Relaxed structures from a DFT study of interstitial Al in BN (F-43m)

They can include metastable forms and reference structures, such as a clean host or a free molecule. Learned potentials proposed many of the starting structures, and made any amorphous part.

A periodic cell (AlB140N140, net moment 1 μB), relaxed in r2SCAN:
281
Lattice="0 -10.829 -7.2194 10.829 7.2194 0 7.2194 0 10.829" pbc="T T T"
N 0.895 -9.917 -6.324
N 2.721 -8.121 -6.316
N 9.918 -4.507 -6.317
B 3.614 -9.025 -5.413
B 1.836 -7.2 -5.387
B 5.429 -7.224 -5.403
B 7.222 -5.419 -5.405
B 9.016 -3.612 -5.408
B 10.806 -1.803 -5.413
N 2.705 -9.924 -4.515
N 0.9 -8.115 -4.516
N 4.521 -8.126 -4.506
N 2.74 -6.315 -4.482
N 6.326 -6.321 -4.499
N 4.537 -4.509 -4.486
N 8.12 -4.516 -4.503
N 6.318 -2.711 -4.499
N 9.919 -2.714 -4.501
B 1.801 -9.021 -3.615
B 3.623 -7.222 -3.597
B 7.226 -7.222 -3.601
B 1.803 -5.408 -3.609
B 5.428 -5.416 -3.593
B 9.024 -5.415 -3.603
B 3.613 -3.607 -3.604
B 7.222 -3.614 -3.599
B 10.82 -3.606 -3.607
B 5.416 -1.807 -3.602
B 9.017 -1.81 -3.602
B 10.822 0.001 -3.617
N 2.704 -8.124 -2.71
N 6.322 -8.123 -2.701
N 4.519 -6.318 -2.696
N 8.127 -6.32 -2.697
N 2.694 -4.505 -2.714
N 6.322 -4.514 -2.691
N 9.927 -4.514 -2.703
N 4.511 -2.706 -2.703
N 8.121 -2.715 -2.695
N 11.729 -2.705 -2.711
N 6.318 -0.912 -2.696
N 9.921 -0.904 -2.709
N 8.12 0.9 -2.705
N 11.72 0.905 -2.718
B 3.606 -9.028 -1.811
B 5.417 -7.224 -1.798
B 3.581 -5.414 -1.827
B 7.224 -5.417 -1.791
B 10.852 -5.415 -1.823
B 1.79 -3.602 -1.81
B 5.407 -3.609 -1.807
B 9.025 -3.614 -1.795
B 12.638 -3.605 -1.811
B 3.608 -1.803 -1.804
B 7.219 -1.813 -1.796
B 10.825 -1.806 -1.81
B 5.425 -0.011 -1.799
B 9.023 -0.003 -1.805
B 12.614 -0.002 -1.822
B 7.224 1.801 -1.802
B 10.819 1.807 -1.813
N 4.502 -8.124 -0.909
N 8.134 -8.129 -0.905
N 2.67 -6.318 -0.931
N 6.314 -6.308 -0.884
N 9.979 -6.321 -0.94
N 4.461 -4.506 -0.938
N 8.125 -4.526 -0.88
N 11.747 -4.51 -0.912
N 2.689 -2.697 -0.908
N 6.313 -2.716 -0.893
N 9.929 -2.711 -0.902
N 13.537 -2.707 -0.908
N 0.895 -0.895 -0.905
N 4.517 -0.909 -0.9
N 8.123 -0.911 -0.898
N 11.721 -0.904 -0.911
N 6.326 0.894 -0.898
N 9.922 0.903 -0.906
N 8.123 2.706 -0.901
N 11.716 2.713 -0.911
N 9.919 4.516 -0.904
B 5.31 -5.417 -0.06
B 5.411 -9.02 -0.003
B 3.553 -7.228 -0.039
B 7.25 -7.216 0.005
B 9.11 -5.424 -0.043
B 12.646 -5.414 -0.006
B 3.574 -3.595 -0.013
B 7.208 -3.624 0.015
B 10.852 -3.608 -0.007
B 14.44 -3.61 -0.005
B 1.79 -1.793 -0.002
B 5.409 -1.802 0.002
B 9.026 -1.814 0
B 12.626 -1.808 -0.01
B 3.618 -0.007 0.001
B 7.225 -0.006 0.003
B 10.821 -0.001 -0.007
B 5.429 1.797 0.006
B 9.023 1.804 -0.001
B 12.608 1.808 -0.016
B 7.224 3.607 0.004
B 10.817 3.615 -0.005
B 9.02 5.417 0.001
N 8.345 -6.394 0.812
N 4.404 -6.328 0.837
N 6.116 -4.458 0.844
N 6.308 -8.1 0.915
N 11.757 -6.323 0.896
N 2.671 -4.499 0.887
N 9.977 -4.505 0.894
N 13.541 -4.512 0.899
N 4.462 -2.67 0.897
N 8.125 -2.725 0.916
N 11.74 -2.705 0.896
N 15.335 -2.707 0.899
N 2.691 -0.889 0.901
N 6.319 -0.908 0.905
N 9.928 -0.904 0.9
N 13.511 -0.911 0.888
N 4.52 0.898 0.906
N 8.125 0.899 0.904
N 11.72 0.904 0.895
N 6.328 2.702 0.909
N 9.922 2.709 0.901
N 8.122 4.512 0.906
N 11.715 4.521 0.898
B 7.241 -9.05 1.779
B 5.22 -7.265 1.768
B 9.145 -7.297 1.766
B 6.518 -5.421 1.812
B 10.871 -5.421 1.808
B 9.114 -3.564 1.814
B 12.635 -3.616 1.804
B 16.239 -3.608 1.802
B 5.311 -3.549 1.806
B 3.579 -1.778 1.803
B 7.222 -1.814 1.805
B 10.853 -1.788 1.803
B 14.399 -1.833 1.801
B 1.792 0.014 1.802
B 5.418 -0.002 1.807
B 9.027 -0.003 1.803
B 12.623 0.001 1.797
B 7.226 1.802 1.809
B 10.822 1.805 1.8
B 14.374 1.82 1.788
B 9.023 3.611 1.807
B 12.609 3.624 1.799
B 10.819 5.424 1.804
B 7.946 -5.594 1.997
N 8.241 -8.233 2.592
N 6.312 -9.925 2.703
N 5.824 -6.29 2.673
N 10.006 -6.334 2.724
N 11.751 -4.512 2.714
N 15.338 -4.513 2.707
N 4.407 -4.449 2.715
N 6.312 -2.721 2.695
N 9.982 -2.668 2.709
N 13.519 -2.723 2.708
N 15.261 -0.953 2.705
N 4.509 -0.9 2.706
N 8.126 -0.908 2.707
N 11.741 -0.892 2.706
N 6.323 0.899 2.71
N 9.927 0.9 2.706
N 13.514 0.907 2.704
N 8.126 2.706 2.712
N 11.722 2.71 2.702
N 9.923 4.515 2.709
N 13.504 4.538 2.703
N 11.719 6.329 2.705
N 8.353 -4.415 2.788
Al 7.215 -7.085 3.478
B 9.053 -9.048 3.591
B 10.869 -7.232 3.623
B 12.646 -5.42 3.619
B 7.253 -3.613 3.602
B 10.87 -3.592 3.626
B 14.429 -3.621 3.614
B 18.042 -3.602 3.608
B 5.412 -1.805 3.609
B 9.041 -1.799 3.609
B 12.634 -1.805 3.614
B 16.21 -1.826 3.622
B 3.608 0.004 3.607
B 7.223 -0.004 3.609
B 10.832 0.002 3.609
B 14.396 -0.01 3.62
B 5.419 1.802 3.612
B 9.027 1.802 3.609
B 12.619 1.81 3.61
B 10.828 3.612 3.606
B 14.385 3.647 3.614
B 12.622 5.431 3.602
B 5.224 -5.38 3.651
B 9.148 -5.374 3.688
N 11.757 -6.323 4.531
N 6.311 -4.526 4.484
N 13.539 -4.519 4.522
N 4.503 -2.7 4.509
N 8.133 -2.704 4.515
N 11.751 -2.698 4.524
N 15.317 -2.726 4.518
N 6.319 -0.906 4.509
N 9.934 -0.9 4.513
N 13.521 -0.907 4.523
N 4.513 0.901 4.509
N 8.126 0.898 4.511
N 11.73 0.902 4.512
N 9.932 2.703 4.508
N 13.515 2.716 4.516
N 11.737 4.518 4.499
N 13.535 6.323 4.506
N 8.244 -6.201 4.625
N 10.013 -4.483 4.564
N 17.058 -0.955 4.566
N 15.264 0.903 4.56
B 7.24 -5.389 5.438
B 10.872 -5.41 5.449
B 5.41 -3.608 5.406
B 9.046 -3.597 5.431
B 12.646 -3.61 5.427
B 7.223 -1.807 5.411
B 10.837 -1.801 5.42
B 14.43 -1.812 5.426
B 5.414 0 5.412
B 9.029 -0.004 5.412
B 12.626 -0.002 5.423
B 16.211 -0.012 5.436
B 7.226 1.801 5.415
B 10.835 1.802 5.411
B 14.402 1.806 5.441
B 9.041 3.607 5.41
B 12.633 3.613 5.41
B 14.437 5.421 5.412
N 8.122 -4.482 6.336
N 6.313 -2.707 6.31
N 9.935 -2.697 6.326
N 8.123 -0.907 6.31
N 11.733 -0.905 6.323
N 15.319 -0.907 6.339
N 6.317 0.904 6.315
N 9.937 0.892 6.309
N 13.521 0.899 6.334
N 17.141 0.906 6.314
N 11.749 2.702 6.307
N 15.335 2.709 6.316
N 13.54 4.514 6.312
N 15.341 6.319 6.312
B 7.216 -3.597 7.224
B 9.025 -1.801 7.22
B 7.221 -0.008 7.207
B 10.836 -0.006 7.221
B 14.43 -0.005 7.233
B 9.047 1.787 7.209
B 12.638 1.798 7.226
B 16.24 1.806 7.217
B 10.869 3.596 7.202
B 14.44 3.612 7.218
B 16.24 5.416 7.215
N 8.114 -2.696 8.123
N 6.313 -0.902 8.116
N 9.929 -0.904 8.121
N 8.126 0.879 8.094
N 11.752 0.883 8.125
N 10.01 2.658 8.093
N 13.544 2.703 8.123
N 17.14 2.712 8.119
N 15.341 4.513 8.12
B 7.212 -1.798 9.024
B 9.03 -0.006 9.02
B 10.869 1.775 9.022
B 12.65 3.604 9.027
B 16.24 3.611 9.023
B 14.441 5.414 9.023
N 9.957 0.876 9.925
N 11.758 2.692 9.932
N 13.545 4.51 9.93

A periodic cell (AlB140N140, charge +2, net moment 1 μB), relaxed in r2SCAN:
281
Lattice="0 -10.829 -7.2194 10.829 7.2194 0 7.2194 0 10.829" pbc="T T T"
B 10.822 -3.61 -7.212
N 0.888 -9.926 -6.3
N 2.694 -8.117 -6.296
N 9.925 -4.511 -6.315
B 3.603 -9.02 -5.396
B 1.797 -7.212 -5.399
B 5.406 -7.212 -5.401
B 7.217 -5.407 -5.404
B 9.024 -3.606 -5.415
B 10.822 -1.8 -5.406
N 2.705 -9.925 -4.506
N 0.896 -8.118 -4.505
N 4.509 -8.119 -4.505
N 2.703 -6.311 -4.503
N 6.307 -6.311 -4.514
N 4.507 -4.502 -4.506
N 8.117 -4.503 -4.514
N 6.315 -2.697 -4.508
N 9.923 -2.7 -4.514
B 1.804 -9.02 -3.604
B 3.606 -7.216 -3.603
B 7.202 -7.216 -3.621
B 1.804 -5.412 -3.604
B 5.407 -5.409 -3.607
B 9.016 -5.404 -3.622
B 3.605 -3.608 -3.606
B 7.216 -3.606 -3.607
B 10.829 -3.595 -3.62
B 5.412 -1.81 -3.607
B 9.031 -1.808 -3.608
B 10.831 0.001 -3.603
N 2.707 -8.12 -2.706
N 6.315 -8.121 -2.709
N 4.511 -6.313 -2.706
N 8.094 -6.311 -2.736
N 2.706 -4.508 -2.704
N 6.309 -4.504 -2.71
N 9.922 -4.484 -2.735
N 4.509 -2.699 -2.705
N 8.117 -2.698 -2.708
N 11.731 -2.705 -2.707
N 6.309 -0.89 -2.704
N 9.924 -0.901 -2.704
N 8.114 0.908 -2.703
N 11.729 0.905 -2.704
B 3.611 -9.023 -1.807
B 5.413 -7.218 -1.807
B 8.981 -7.198 -1.847
B 3.609 -5.414 -1.805
B 7.206 -5.406 -1.813
B 10.809 -5.372 -1.847
B 1.803 -3.612 -1.803
B 5.411 -3.608 -1.804
B 9.019 -3.598 -1.811
B 12.637 -3.606 -1.808
B 3.604 -1.816 -1.796
B 7.225 -1.811 -1.796
B 10.833 -1.805 -1.803
B 9.035 -0.01 -1.794
B 12.635 0 -1.805
B 10.833 1.802 -1.802
B 5.435 -0.076 -1.709
B 7.296 1.782 -1.709
N 9.824 -6.214 -1.024
N 4.514 -8.122 -0.906
N 8.123 -8.122 -0.903
N 2.708 -6.317 -0.904
N 6.318 -6.315 -0.908
N 4.512 -4.509 -0.905
N 8.1 -4.488 -0.909
N 11.732 -4.515 -0.903
N 2.705 -2.708 -0.9
N 6.312 -2.699 -0.901
N 9.926 -2.708 -0.905
N 13.539 -2.708 -0.905
N 0.895 -0.909 -0.895
N 4.508 -0.926 -0.866
N 8.123 -0.905 -0.898
N 11.733 -0.904 -0.904
N 6.327 0.891 -0.862
N 9.927 0.9 -0.899
N 8.148 2.707 -0.865
N 11.729 2.707 -0.902
N 9.926 4.51 -0.899
B 5.417 -9.022 -0.006
B 3.613 -7.221 -0.008
B 7.216 -7.217 -0.004
B 5.418 -5.413 -0.007
B 8.993 -5.381 -0.023
B 12.665 -5.378 0.019
B 3.611 -3.613 -0.001
B 7.213 -3.601 -0.003
B 10.829 -3.608 -0.003
B 14.451 -3.597 -0.002
B 1.802 -1.809 0.005
B 5.417 -1.823 0.024
B 9.028 -1.811 0.003
B 12.636 -1.808 -0.007
B 3.598 -0.015 0.042
B 7.236 -0.02 0.033
B 10.832 -0.007 -0.002
B 5.409 1.808 0.049
B 9.045 1.798 0.024
B 12.636 1.802 -0.006
B 7.234 3.62 0.041
B 10.832 3.607 0.001
B 9.027 5.416 0.006
N 6.32 -8.123 0.898
N 4.517 -6.318 0.893
N 8.126 -6.319 0.896
N 2.709 -4.514 0.896
N 6.322 -4.511 0.895
N 9.929 -4.513 0.901
N 13.561 -4.493 0.904
N 4.515 -2.714 0.907
N 8.122 -2.708 0.903
N 11.733 -2.714 0.896
N 15.35 -2.703 0.899
N 2.704 -0.91 0.917
N 6.32 -0.909 0.915
N 9.926 -0.908 0.898
N 13.539 -0.907 0.893
N 4.509 0.9 0.921
N 8.125 0.897 0.911
N 11.733 0.898 0.897
N 6.316 2.709 0.917
N 9.934 2.706 0.909
N 8.129 4.517 0.919
N 11.731 4.511 0.902
N 11.844 -6.222 1.022
B 7.205 -9.027 1.812
B 5.42 -7.218 1.793
B 8.985 -7.226 1.845
B 3.62 -5.416 1.785
B 7.225 -5.411 1.797
B 10.836 -5.375 1.846
B 5.426 -3.612 1.796
B 9.022 -3.609 1.805
B 12.638 -3.602 1.805
B 16.244 -3.607 1.805
B 3.614 -1.807 1.806
B 7.223 -1.81 1.812
B 10.826 -1.816 1.792
B 14.443 -1.806 1.793
B 1.801 0.004 1.812
B 5.416 -0.004 1.82
B 9.024 -0.009 1.803
B 12.635 -0.011 1.785
B 7.217 1.801 1.813
B 10.831 1.798 1.796
B 9.026 3.61 1.809
B 12.639 3.611 1.792
B 10.829 5.418 1.8
N 6.313 -9.928 2.711
N 8.096 -8.122 2.736
N 6.327 -6.315 2.694
N 9.922 -6.313 2.72
N 4.529 -4.512 2.686
N 8.122 -4.511 2.706
N 11.731 -4.485 2.736
N 15.347 -4.508 2.713
N 6.321 -2.709 2.707
N 9.924 -2.708 2.706
N 13.541 -2.713 2.697
N 4.514 -0.904 2.711
N 8.122 -0.905 2.709
N 11.73 -0.921 2.685
N 15.348 -0.906 2.695
N 6.317 0.901 2.712
N 9.922 0.893 2.694
N 13.544 0.894 2.685
N 8.113 2.706 2.7
N 11.735 2.704 2.695
N 9.926 4.516 2.702
N 13.542 4.515 2.695
N 11.731 6.324 2.7
B 7.21 -7.215 3.62
B 5.442 -5.411 3.579
B 9.016 -5.407 3.619
B 7.223 -3.608 3.608
B 10.822 -3.598 3.622
B 14.439 -3.606 3.611
B 5.423 -1.802 3.606
B 9.018 -1.811 3.605
B 12.631 -1.828 3.581
B 16.244 -1.805 3.609
B 3.612 0.004 3.611
B 7.217 -0.004 3.61
B 10.816 -0.031 3.565
B 14.451 -0.01 3.575
B 5.412 1.805 3.614
B 9.004 1.798 3.584
B 12.645 1.795 3.556
B 10.825 3.614 3.581
B 14.47 3.621 3.566
B 12.64 5.434 3.585
B 8.993 -9.023 3.65
B 10.807 -7.198 3.652
B 12.633 -5.382 3.651
N 11.722 0.86 4.446
N 13.579 2.716 4.446
N 8.117 -6.313 4.52
N 11.724 -6.303 4.531
N 6.32 -4.511 4.509
N 9.921 -4.507 4.52
N 13.537 -4.494 4.531
N 4.519 -2.705 4.505
N 8.12 -2.708 4.513
N 11.728 -2.699 4.517
N 15.342 -2.707 4.511
N 6.319 -0.903 4.512
N 9.922 -0.908 4.505
N 13.542 -0.935 4.47
N 17.141 -0.9 4.517
N 4.512 0.902 4.512
N 8.121 0.9 4.509
N 15.376 0.898 4.469
N 9.902 2.705 4.473
N 11.733 4.535 4.473
N 13.539 6.317 4.51
B 12.616 -0.087 5.309
B 10.772 1.753 5.287
B 14.528 1.823 5.308
B 12.686 3.666 5.287
B 7.221 -5.41 5.417
B 10.82 -5.404 5.429
B 5.427 -3.6 5.404
B 9.019 -3.609 5.418
B 12.629 -3.601 5.425
B 7.218 -1.806 5.411
B 10.815 -1.812 5.409
B 14.443 -1.818 5.407
B 5.416 0.002 5.411
B 9.011 -0.012 5.404
B 16.257 -0.002 5.41
B 7.214 1.803 5.411
B 14.452 5.425 5.403
N 11.78 2.658 6.045
N 13.634 0.806 6.144
N 8.119 -4.51 6.321
N 6.315 -2.708 6.317
N 9.922 -2.703 6.321
N 8.119 -0.905 6.316
N 11.736 -0.891 6.314
N 15.348 -0.908 6.316
N 6.317 0.9 6.315
N 9.933 0.906 6.313
N 17.143 0.904 6.32
N 15.334 2.7 6.312
N 13.534 4.502 6.313
N 15.343 6.316 6.314
B 12.698 1.74 6.486
B 7.22 -3.61 7.22
B 9.014 -1.811 7.22
B 7.205 -0.011 7.22
B 10.799 -0.024 7.21
B 14.473 -0.033 7.222
B 8.983 1.774 7.24
B 16.253 1.805 7.22
Al 10.819 3.62 7.216
B 14.464 3.636 7.209
B 16.246 5.418 7.218
B 12.65 1.788 8.013
N 8.118 -2.708 8.125
N 6.31 -0.909 8.123
N 9.922 -0.901 8.127
N 8.098 0.878 8.127
N 17.142 2.707 8.124
N 15.34 4.511 8.126
N 9.829 2.595 8.24
N 11.656 0.85 8.29
N 13.589 2.78 8.29
B 7.215 -1.809 9.027
B 9.001 -0.013 9.041
B 16.255 3.61 9.033
B 14.451 5.434 9.039
B 10.726 1.796 9.161
B 12.643 3.711 9.162
N 9.89 0.875 9.995
N 11.713 2.724 9.98
N 13.563 4.547 9.996

A periodic cell (AlB64N64, charge +1), relaxed in r2SCAN with forces of up to 0.17 eV/Å left:
129
Lattice="-7.2194 0 7.2194 0 7.2194 7.2194 -7.2194 7.2194 0" pbc="T T T"
B -1.814 1.79 0.029
B -3.605 3.594 0.025
B -3.606 1.786 1.836
B -1.808 3.597 1.835
B -7.22 5.396 1.829
B -3.628 5.376 1.848
B -9.018 7.204 1.824
B -7.219 9.013 1.829
B -5.439 7.187 1.855
N -4.513 4.481 2.741
N -6.323 6.298 2.74
N -8.087 8.104 2.707
N -2.707 2.677 2.751
B -3.635 3.594 3.63
B -9.012 5.39 3.628
B -5.416 5.401 3.636
B -1.808 5.389 3.627
B -10.807 7.2 3.636
B -7.189 7.195 3.628
B -3.604 7.199 3.63
B -8.927 9.012 3.582
B -5.396 9.009 3.628
N -4.743 2.783 4.434
N -6.35 4.523 4.531
N -2.707 4.47 4.545
N -8.058 6.271 4.513
N -4.503 6.292 4.532
N -9.707 8.029 4.487
N -6.291 8.102 4.529
N -8.064 9.921 4.521
B -4.317 1.853 5.373
B -9.029 3.592 5.437
B -5.515 3.657 5.441
B -7.208 5.395 5.439
B -3.606 5.388 5.438
B -8.888 7.126 5.417
B -5.396 7.196 5.44
B -1.814 7.196 5.434
B -10.108 9.026 5.427
B -7.167 9.004 5.439
B -3.605 9.006 5.437
B -5.396 10.816 5.435
B -8.925 10.863 5.433
B -7.219 12.615 5.431
N -9.81 6.218 6.228
N -8.115 4.487 6.342
N -4.506 4.472 6.327
N -6.293 6.288 6.343
N -2.708 6.292 6.339
N -12.064 8.149 6.29
N -4.501 8.102 6.34
N -6.291 9.912 6.34
N -8.085 11.736 6.338
N -6.389 2.727 6.35
N -8.05 8.088 6.354
N -9.698 9.96 6.42
B -8.997 5.378 7.231
B -5.404 5.39 7.25
Al -10.851 7.231 7.214
B -3.605 7.199 7.244
B -5.396 9.004 7.247
B -10.805 10.808 7.246
B -7.189 10.816 7.249
B -9.018 12.62 7.24
B -7.242 14.417 7.246
B -5.543 1.825 7.279
B -7.249 3.608 7.254
B -7.178 7.187 7.256
B -8.884 9.029 7.319
B -5.439 12.589 7.256
N -9.928 4.497 8.145
N -6.314 4.495 8.145
N -8.11 6.298 8.143
N -4.501 6.294 8.147
N -2.708 8.103 8.15
N -11.725 9.9 8.121
N -4.504 9.909 8.15
N -9.916 11.712 8.142
N -6.322 11.703 8.145
N -8.126 13.516 8.146
N -8.135 2.695 8.154
N -11.832 6.209 8.233
N -13.571 8.105 8.165
N -6.294 8.099 8.153
N -9.81 8.214 8.223
N -8.056 9.93 8.172
B -7.214 5.396 9.048
B -7.208 9.005 9.049
B -12.624 10.818 9.042
B -5.417 10.807 9.043
B -10.82 12.616 9.048
B -8.997 7.211 9.066
B -5.404 7.193 9.053
B -10.803 9.033 9.066
B -9.011 10.816 9.054
N -8.117 4.493 9.948
N -9.929 6.296 9.944
N -6.314 6.296 9.947
N -11.72 8.102 9.94
N -13.518 9.913 9.939
N -6.351 9.912 9.919
N -11.723 11.718 9.944
N -8.124 11.719 9.943
N -8.116 8.1 9.954
N -4.508 8.114 9.968
N -9.924 9.928 9.958
N -9.918 13.521 9.951
B -7.25 7.189 10.835
B -5.518 9.003 10.785
B -14.404 10.824 10.839
B -10.822 10.813 10.849
B -7.241 10.818 10.844
B -12.625 12.62 10.845
B -9.029 9.007 10.851
N -8.136 6.287 11.747
N -6.39 8.091 11.714
N -8.136 9.914 11.748
N -13.518 11.722 11.748
N -9.924 11.704 11.733
N -9.927 8.102 11.75
N -11.722 9.911 11.751
N -11.727 13.539 11.761
B -5.546 7.164 12.619
B -10.803 12.597 12.63
B -7.266 9.011 12.652
N -8.137 8.102 13.559
N -9.927 9.911 13.559
N -11.72 11.721 13.558
N -13.572 13.496 13.557

A periodic cell (AlB64N64, charge +3), relaxed in HSE06:
129
Lattice="-7.2194 0 7.2194 0 7.2194 7.2194 -7.2194 7.2194 0" pbc="T T T"
N -6.236 6.232 2.575
N -8.259 8.255 2.581
N -2.75 2.746 2.695
N -4.506 4.502 2.677
B -5.4 5.395 3.429
B -1.858 1.854 3.582
B -3.623 3.618 3.592
Al -7.258 7.254 3.583
N -4.529 2.707 4.499
N -6.308 4.548 4.53
N -2.712 4.524 4.499
N -4.553 6.304 4.53
N -9.949 8.137 4.503
N -8.141 9.945 4.503
N -8.264 6.232 4.604
N -6.237 8.259 4.603
B -3.624 1.8 5.412
B -5.432 3.477 5.408
B -1.805 3.62 5.412
B -7.409 5.399 5.443
B -5.442 5.438 5.394
B -3.482 5.428 5.408
B -9.095 7.228 5.441
B -5.403 7.406 5.443
B -7.232 9.091 5.441
N -6.34 2.706 6.31
N -8.162 4.503 6.333
N -4.56 4.557 6.279
N -9.969 6.334 6.327
N -6.31 6.305 6.287
N -2.711 6.336 6.31
N -11.751 8.136 6.307
N -8.141 8.136 6.311
N -4.508 8.158 6.333
N -9.949 9.945 6.309
N -6.338 9.965 6.327
N -8.14 11.747 6.307
B -5.429 1.8 7.216
B -7.248 3.621 7.218
B -9.069 5.435 7.225
B -1.805 5.425 7.216
B -10.851 7.234 7.209
B -3.625 7.244 7.218
B -9.046 9.042 7.224
B -5.439 9.066 7.225
B -7.238 10.847 7.21
B -7.294 7.29 7.266
B -10.797 10.793 7.264
B -5.434 5.43 7.358
N -8.143 2.746 8.089
N -9.948 4.532 8.111
N -6.339 4.525 8.128
N -11.732 6.333 8.09
N -8.142 6.337 8.111
N -4.529 6.335 8.129
N -13.556 8.137 8.109
N -9.946 8.14 8.114
N -6.341 8.138 8.112
N -2.75 8.139 8.089
N -11.75 9.944 8.11
N -8.145 9.942 8.114
N -4.537 9.944 8.11
N -9.948 11.746 8.11
N -6.337 11.728 8.09
N -8.141 13.552 8.109
B -7.259 1.855 8.983
B -9.048 3.636 9.011
B -5.428 3.62 9.036
B -10.836 5.434 8.991
B -7.246 5.438 9.036
B -3.625 5.424 9.036
B -12.62 7.227 8.965
B -9.046 7.248 9.018
B -5.442 7.242 9.036
B -1.859 7.255 8.983
B -10.838 9.041 9.016
B -7.252 9.041 9.018
B -3.64 9.044 9.011
B -9.045 10.834 9.017
B -5.439 10.831 8.991
B -7.231 12.616 8.965
N -8.143 4.533 9.915
N -9.949 6.335 9.918
N -6.34 6.335 9.919
N -11.748 8.135 9.919
N -8.143 8.139 9.917
N -4.537 8.139 9.915
N -13.556 9.945 9.918
N -9.946 9.941 9.915
N -6.339 9.944 9.919
N -11.752 11.748 9.919
N -8.139 11.744 9.919
N -9.949 13.552 9.917
B -7.236 3.633 10.824
B -9.024 5.436 10.815
B -5.436 5.432 10.828
B -7.238 7.234 10.823
B -3.637 7.232 10.825
B -10.797 7.288 10.769
B -9.044 9.04 10.811
B -5.44 9.02 10.814
B -12.62 9.091 10.829
B -10.851 10.848 10.822
B -7.292 10.793 10.769
B -9.095 12.616 10.829
N -8.14 6.335 11.719
N -9.948 8.137 11.72
N -6.338 8.136 11.719
N -8.141 9.944 11.72
N -11.733 9.965 11.721
N -13.556 11.75 11.722
N -9.969 11.729 11.722
N -11.754 13.552 11.722
B -7.234 5.432 12.625
B -9.024 7.242 12.62
B -5.436 7.229 12.625
B -7.246 9.02 12.62
B -10.837 9.065 12.622
B -9.069 10.833 12.622
B -12.652 10.859 12.629
B -10.863 12.648 12.629
N -8.144 8.14 13.522
N -9.948 9.944 13.521
N -11.753 11.749 13.525
N -13.556 13.551 13.524
B -7.236 7.232 14.423
B -9.049 9.045 14.421
B -10.854 10.85 14.425
B -12.651 12.648 14.417

A periodic cell (AlB64N64, charge +2, net moment 1 μB), relaxed in HSE06:
129
Lattice="-7.2194 0 7.2194 0 7.2194 7.2194 -7.2194 7.2194 0" pbc="T T T"
N -6.292 6.288 2.437
N -4.446 4.442 2.547
N -8.245 8.241 2.595
N -2.744 2.74 2.708
B -5.38 5.377 2.885
B -3.631 0.017 3.616
B -1.85 1.847 3.593
B -3.611 3.606 3.615
B -0.021 3.628 3.616
B -1.821 5.432 3.614
Al -7.248 7.244 3.611
B -5.418 5.414 4.42
N -4.539 2.735 4.516
N -2.739 4.535 4.515
N -9.945 8.14 4.511
N -8.144 9.941 4.511
N -8.235 6.222 4.629
N -6.226 8.232 4.629
N -6.41 4.475 4.676
N -4.479 6.406 4.676
B -3.621 1.818 5.419
B -1.823 3.617 5.419
B -0.024 5.428 5.408
B -9.074 7.228 5.449
B -1.819 7.235 5.418
B -7.232 9.07 5.449
B -5.436 10.851 5.413
B -5.412 3.553 5.506
B -7.333 5.425 5.543
B -3.557 5.408 5.506
B -5.43 7.329 5.543
N -6.338 2.706 6.344
N -9.96 6.338 6.329
N -2.711 6.334 6.344
N -11.748 8.146 6.308
N -8.144 8.139 6.326
N -9.946 9.942 6.321
N -6.342 9.956 6.329
N -8.15 11.743 6.308
N -8.166 4.508 6.37
N -4.522 4.518 6.356
N -6.351 6.347 6.366
N -4.512 8.162 6.37
B -5.427 1.822 7.221
B -7.246 3.626 7.247
B -9.05 5.437 7.232
B -1.826 5.423 7.221
B -10.836 7.249 7.197
B -3.63 7.242 7.247
B -9.046 9.041 7.226
B -5.441 9.046 7.232
B -1.829 9.045 7.218
B -7.254 10.832 7.198
B -5.437 5.433 7.268
B -7.257 7.252 7.256
B -10.833 10.829 7.251
N -8.146 2.741 8.11
N -9.929 4.528 8.098
N -6.339 4.528 8.139
N -11.722 6.347 8.069
N -8.151 6.339 8.137
N -4.532 6.335 8.14
N -9.946 8.142 8.123
N -6.343 8.147 8.137
N -2.745 8.142 8.111
N -13.559 8.158 8.093
N -11.748 9.938 8.133
N -8.146 9.942 8.123
N -4.532 9.925 8.098
N -9.942 11.744 8.133
N -6.351 11.718 8.069
N -8.162 13.554 8.093
B -10.776 5.453 8.935
B -12.609 7.29 8.91
B -5.458 10.772 8.935
B -7.294 12.606 8.91
B -7.258 1.857 8.998
B -9.04 3.633 9.025
B -5.432 3.626 9.04
B -7.243 5.435 9.04
B -3.63 5.428 9.04
B -9.043 7.247 9.029
B -5.44 7.238 9.04
B -1.861 7.254 8.998
B -10.84 9.045 9.028
B -7.252 9.039 9.029
B -3.637 9.036 9.025
B -9.049 10.836 9.028
N -8.148 4.53 9.932
N -9.959 6.329 9.928
N -6.34 6.335 9.934
N -11.758 8.128 9.928
N -8.146 8.142 9.932
N -4.534 8.143 9.932
N -13.559 9.941 9.934
N -9.945 9.941 9.93
N -6.333 9.954 9.928
N -11.752 11.748 9.932
N -8.132 11.754 9.928
N -9.945 13.554 9.934
B -5.436 5.432 10.834
B -7.241 7.237 10.832
B -10.829 7.261 10.824
B -9.046 9.042 10.832
B -5.436 9.036 10.833
B -10.851 10.847 10.835
B -7.265 10.825 10.824
B -12.626 9.074 10.854
B -9.078 12.622 10.854
N -8.147 6.334 11.73
N -9.949 8.14 11.735
N -6.338 8.143 11.73
N -8.144 9.945 11.735
N -11.735 9.959 11.733
N -13.559 11.748 11.731
N -9.963 11.731 11.733
N -11.752 13.555 11.731
B -5.432 7.239 12.628
B -7.239 9.034 12.637
B -10.846 9.053 12.643
B -9.057 10.842 12.643
B -10.855 12.652 12.633
N -8.146 8.142 13.531
N -9.946 9.941 13.533
N -11.752 11.747 13.527
N -13.559 13.555 13.524
B -7.244 7.239 14.418
B -10.848 10.844 14.421
B -12.653 12.649 14.399
